Monoclinic VPtSe4 from first principles

The starting structure is that of PtS2 (P-3m1), with S replaced by Se and half of the Pt replaced by V in one ordered arrangement.

How was it computed?
The geometry is from PBE+D3(BJ) (our DFT code, 420 eV cutoff) under symmetry constraints. Single-point runs followed with the hybrid HSE06 (our DFT code).

Computing times, on virtual CPUs of a shared Intel Xeon (Granite Rapids) server
Method | k-points | One run
PBE+D3(BJ) (our DFT code) | 8×11×7 | 2.2 min on 4 CPUs
revTPSS (VASP) | 8×11×7 | not given
HSE06 (our DFT code) | 4×6×4 | 9.4 min on 4 CPUs
One run is the wall time to compute the 6-atom cell from scratch, at fixed geometry with those k-points, plus any analysis of its bands, orbitals and charges, which differs between methods.

A machine-learned potential finds that this structure, once disturbed, distorts and gains at least 25 meV per atom. The density of states is a broadened average over interpolated bands, and can be 20% or more from the value at the Fermi level itself. Bulk VPtSe4 was computed with parallel spins. At its relaxed geometry under PBE+D3(BJ), the lower of two antiparallel starts ends about 30 meV per magnetic atom higher, and no other order was tried.

Where are the atoms?
The crystal is monoclinic (P2/m). Its primitive cell in extended XYZ format, in Å:
6
Lattice="5.3586 0 -0.0081 0 3.5695 0 -0.0104 0 6.2871" pbc="T T T"
V 0 0 0
Se 1.426 1.785 5.25
Se 3.953 0 4.209
Se 1.395 0 2.07
Se 3.922 1.785 1.029
Pt -0.005 1.785 3.144

What does the calculation predict?
Property | PBE+D3(BJ) | HSE06
Formation energy (eV/atom) | −0.432 | n/a
Spin moment per atom (μB) | 0.20 | 0.27
Volume per atom (Å³) | 20.04 | n/a
Density of states at E_F (states/eV per atom) | 0.50 | n/a

It has no band gap in PBE+D3(BJ), and the states at the Fermi level are mainly V d and Se p.